Computed properties of Rh2Al3In3 (Pmc21)

This crystal was derived from RhIn3 (P42/mnm) by relaxing it anew from a structure of space group Pnma, then replacing 50% of the In by Al in an ordered pattern.

How was it computed?
The geometry is from PBEsol (VASP, 450 eV cutoff) under symmetry constraints. Values from the machine-learned potential PET-OMat-S and optPBE-vdW (VASP) follow a separate relaxation.

Computing times, on virtual CPUs of a shared Intel Xeon server
Method | k-points | One run
PBEsol (VASP) | 5×4×6 | 4.6 min on 2 CPUs
optPBE-vdW (VASP) | 5×4×6 | 2.1 min on 8 CPUs
r2SCAN (VASP) | 5×4×6 | 2.4 min on 8 CPUs
PET-OMat-S | n/a | under 1 s on 1 CPU
One run is the wall time to compute the 16-atom cell from scratch, at fixed geometry with those k-points, plus any analysis of its bands, orbitals and charges, which differs between methods.

optPBE-vdW is a nonlocal van der Waals functional whose exchange was fitted to molecular dimers. The density of states is a broadened average over interpolated bands, and can be 20% or more from the value at the Fermi level itself.

What does the calculation predict?
Property | Method and value
Formation energy (eV/atom) | PBEsol gives −0.421, PET-OMat-S gives −0.393, optPBE-vdW gives −0.383
Volume per atom (Å³) | PBEsol gives 18.04, PET-OMat-S gives 18.78, optPBE-vdW gives 19.17
Density of states within 0.4 eV of E_F (states/eV per atom) | PBEsol gives 0.36, optPBE-vdW gives 0.38

It has no band gap in PBEsol.

What is known of its stability?
At 0 K, PET-OMat-S finds almost no stiffness against one strain. Its PBEsol energy of mixing from RhIn3 and RhAl3 in the Pnma structure is +50 meV/atom.

Where are the atoms?
The crystal is orthorhombic, Pmc21 (No. 26), with a = 7.916 Å, b = 5.140 Å, c = 7.092 Å. Its sites are Rh 2a (0, 0.157, 0.622), 2b (1/2, 0.272, 0.356); In 2a (0, 0.656, 0.490), 4c (0.307, 0.624, 0.174); Al 2b (1/2, 0.154, 0.016), 4c (0.194, 0.114, 0.334).